Relaxed structures: Ca3ZrPd4

In Ca3ZrPd4, one Zr atom in 4 was replaced by Nb or Hf. All runs used one cell of 32 atoms, in which the atoms and the lattice relaxed.

Ca3ZrPd4 (P4/mmm), relaxed in r2SCAN:
{"group": "P4/mmm", "cell": {"a": 3.433, "c": 14.272}, "sites": [["Ca", "1a", 0, 0, 0], ["Ca", "2g", 0, 0, 0.2515], ["Pd", "2h", 0.5, 0.5, 0.126], ["Pd", "2h", 0.5, 0.5, 0.3991], ["Zr", "1b", 0, 0, 0.5]]}

Ca3ZrPd4 (P4/mmm), relaxed in PBEsol:
{"group": "P4/mmm", "cell": {"a": 3.399, "c": 14.156}, "sites": [["Ca", "1a", 0, 0, 0], ["Ca", "2g", 0, 0, 0.2516], ["Pd", "2h", 0.5, 0.5, 0.1262], ["Pd", "2h", 0.5, 0.5, 0.3988], ["Zr", "1b", 0, 0, 0.5]]}

Ca3ZrPd4 (P4/mmm), relaxed in r2SCAN+SOC:
{"group": "P4/mmm", "cell": {"a": 3.433, "c": 14.275}, "sites": [["Ca", "1a", 0, 0, 0], ["Ca", "2g", 0, 0, 0.2515], ["Pd", "2h", 0.5, 0.5, 0.126], ["Pd", "2h", 0.5, 0.5, 0.3991], ["Zr", "1b", 0, 0, 0.5]]}

Ca3ZrPd4 (P4/mmm), relaxed in HSE06:
{"group": "P4/mmm", "cell": {"a": 3.449, "c": 14.416}, "sites": [["Ca", "1a", 0, 0, 0], ["Ca", "2g", 0, 0, 0.2531], ["Pd", "2h", 0.5, 0.5, 0.1269], ["Pd", "2h", 0.5, 0.5, 0.4009], ["Zr", "1b", 0, 0, 0.5]]}

Ca3ZrPd4 (P4/mmm), relaxed in HISS:
{"group": "P4/mmm", "cell": {"a": 3.451, "c": 14.458}, "sites": [["Ca", "1a", 0, 0, 0], ["Ca", "2g", 0, 0, 0.2535], ["Pd", "2h", 0.5, 0.5, 0.1269], ["Pd", "2h", 0.5, 0.5, 0.401], ["Zr", "1b", 0, 0, 0.5]]}

Nb substituting for Zr in Ca3ZrPd4 (P4/mmm), 1 in 4, relaxed in r2SCAN:
{"group": "I4/mmm", "cell": {"a": 6.849, "c": 28.526}, "sites": [["Ca", "4d", 0, 0.5, 0.25], ["Ca", "4e", 0, 0, 0.1238], ["Ca", "4e", 0, 0, 0.2496], ["Ca", "4e", 0, 0, 0.3765], ["Ca", "8g", 0, 0.5, 0.1242], ["Nb", "2a", 0, 0, 0], ["Pd", "16m", 0.2434, 0.2434, 0.0496], ["Pd", "16m", 0.2487, 0.2487, 0.3132], ["Zr", "2b", 0, 0, 0.5], ["Zr", "4c", 0, 0.5, 0]]}

Nb substituting for Zr in Ca3ZrPd4 (P4/mmm), 1 in 4, relaxed in PBEsol:
{"group": "I4/mmm", "cell": {"a": 6.782, "c": 28.286}, "sites": [["Ca", "4d", 0, 0.5, 0.25], ["Ca", "4e", 0, 0, 0.1238], ["Ca", "4e", 0, 0, 0.2495], ["Ca", "4e", 0, 0, 0.3766], ["Ca", "8g", 0, 0.5, 0.124], ["Nb", "2a", 0, 0, 0], ["Pd", "16m", 0.2438, 0.2438, 0.0498], ["Pd", "16m", 0.2484, 0.2484, 0.3133], ["Zr", "2b", 0, 0, 0.5], ["Zr", "4c", 0, 0.5, 0]]}

Nb substituting for Zr in Ca3ZrPd4 (P4/mmm), 1 in 4, relaxed in r2SCAN+SOC:
{"group": "I4/mmm", "cell": {"a": 6.847, "c": 28.535}, "sites": [["Ca", "4d", 0, 0.5, 0.25], ["Ca", "4e", 0, 0, 0.1238], ["Ca", "4e", 0, 0, 0.2496], ["Ca", "4e", 0, 0, 0.3765], ["Ca", "8g", 0, 0.5, 0.1242], ["Nb", "2a", 0, 0, 0], ["Pd", "16m", 0.2434, 0.2434, 0.0496], ["Pd", "16m", 0.2486, 0.2486, 0.3132], ["Zr", "2b", 0, 0, 0.5], ["Zr", "4c", 0, 0.5, 0]]}

Nb substituting for Zr in Ca3ZrPd4 (P4/mmm), 1 in 4, relaxed in HSE06:
{"group": "I4/mmm", "cell": {"a": 6.876, "c": 28.784}, "sites": [["Ca", "4d", 0, 0.5, 0.25], ["Ca", "4e", 0, 0, 0.1228], ["Ca", "4e", 0, 0, 0.2497], ["Ca", "4e", 0, 0, 0.3772], ["Ca", "8g", 0, 0.5, 0.1234], ["Nb", "2a", 0, 0, 0], ["Pd", "16m", 0.2433, 0.2433, 0.0488], ["Pd", "16m", 0.249, 0.249, 0.3136], ["Zr", "2b", 0, 0, 0.5], ["Zr", "4c", 0, 0.5, 0]]}

Nb substituting for Zr in Ca3ZrPd4 (P4/mmm), 1 in 4, relaxed in HISS:
{"group": "I4/mmm", "cell": {"a": 6.878, "c": 28.86}, "sites": [["Ca", "4d", 0, 0.5, 0.25], ["Ca", "4e", 0, 0, 0.1225], ["Ca", "4e", 0, 0, 0.2497], ["Ca", "4e", 0, 0, 0.3774], ["Ca", "8g", 0, 0.5, 0.1232], ["Nb", "2a", 0, 0, 0], ["Pd", "16m", 0.2432, 0.2432, 0.0488], ["Pd", "16m", 0.2492, 0.2492, 0.3136], ["Zr", "2b", 0, 0, 0.5], ["Zr", "4c", 0, 0.5, 0]]}

Hf substituting for Zr in Ca3ZrPd4 (P4/mmm), 1 in 4, relaxed in r2SCAN:
{"group": "I4/mmm", "cell": {"a": 6.858, "c": 28.555}, "sites": [["Ca", "4d", 0, 0.5, 0.25], ["Ca", "4e", 0, 0, 0.1243], ["Ca", "4e", 0, 0, 0.2497], ["Ca", "4e", 0, 0, 0.376], ["Ca", "8g", 0, 0.5, 0.1242], ["Hf", "2a", 0, 0, 0], ["Pd", "16m", 0.2476, 0.2476, 0.0504], ["Pd", "16m", 0.2491, 0.2491, 0.3131], ["Zr", "2b", 0, 0, 0.5], ["Zr", "4c", 0, 0.5, 0]]}

Hf substituting for Zr in Ca3ZrPd4 (P4/mmm), 1 in 4, relaxed in PBEsol:
{"group": "I4/mmm", "cell": {"a": 6.79, "c": 28.322}, "sites": [["Ca", "4d", 0, 0.5, 0.25], ["Ca", "4e", 0, 0, 0.1242], ["Ca", "4e", 0, 0, 0.2498], ["Ca", "4e", 0, 0, 0.376], ["Ca", "8g", 0, 0.5, 0.1242], ["Hf", "2a", 0, 0, 0], ["Pd", "16m", 0.2481, 0.2481, 0.0505], ["Pd", "16m", 0.2492, 0.2492, 0.3131], ["Zr", "2b", 0, 0, 0.5], ["Zr", "4c", 0, 0.5, 0]]}

Hf substituting for Zr in Ca3ZrPd4 (P4/mmm), 1 in 4, relaxed in r2SCAN+SOC:
{"group": "I4/mmm", "cell": {"a": 6.855, "c": 28.565}, "sites": [["Ca", "4d", 0, 0.5, 0.25], ["Ca", "4e", 0, 0, 0.1243], ["Ca", "4e", 0, 0, 0.2497], ["Ca", "4e", 0, 0, 0.376], ["Ca", "8g", 0, 0.5, 0.1242], ["Hf", "2a", 0, 0, 0], ["Pd", "16m", 0.2475, 0.2475, 0.0504], ["Pd", "16m", 0.2491, 0.2491, 0.3131], ["Zr", "2b", 0, 0, 0.5], ["Zr", "4c", 0, 0.5, 0]]}

Hf substituting for Zr in Ca3ZrPd4 (P4/mmm), 1 in 4, relaxed in HSE06:
{"group": "I4/mmm", "cell": {"a": 6.89, "c": 28.849}, "sites": [["Ca", "4d", 0, 0.5, 0.25], ["Ca", "4e", 0, 0, 0.1235], ["Ca", "4e", 0, 0, 0.2499], ["Ca", "4e", 0, 0, 0.3767], ["Ca", "8g", 0, 0.5, 0.1235], ["Hf", "2a", 0, 0, 0], ["Pd", "16m", 0.2485, 0.2485, 0.0496], ["Pd", "16m", 0.2495, 0.2495, 0.3135], ["Zr", "2b", 0, 0, 0.5], ["Zr", "4c", 0, 0.5, 0]]}

Hf substituting for Zr in Ca3ZrPd4 (P4/mmm), 1 in 4, relaxed in HISS:
{"group": "I4/mmm", "cell": {"a": 6.896, "c": 28.918}, "sites": [["Ca", "4d", 0, 0.5, 0.25], ["Ca", "4e", 0, 0, 0.1233], ["Ca", "4e", 0, 0, 0.2499], ["Ca", "4e", 0, 0, 0.3769], ["Ca", "8g", 0, 0.5, 0.1233], ["Hf", "2a", 0, 0, 0], ["Pd", "16m", 0.2483, 0.2483, 0.0495], ["Pd", "16m", 0.2495, 0.2495, 0.3135], ["Zr", "2b", 0, 0, 0.5], ["Zr", "4c", 0, 0.5, 0]]}
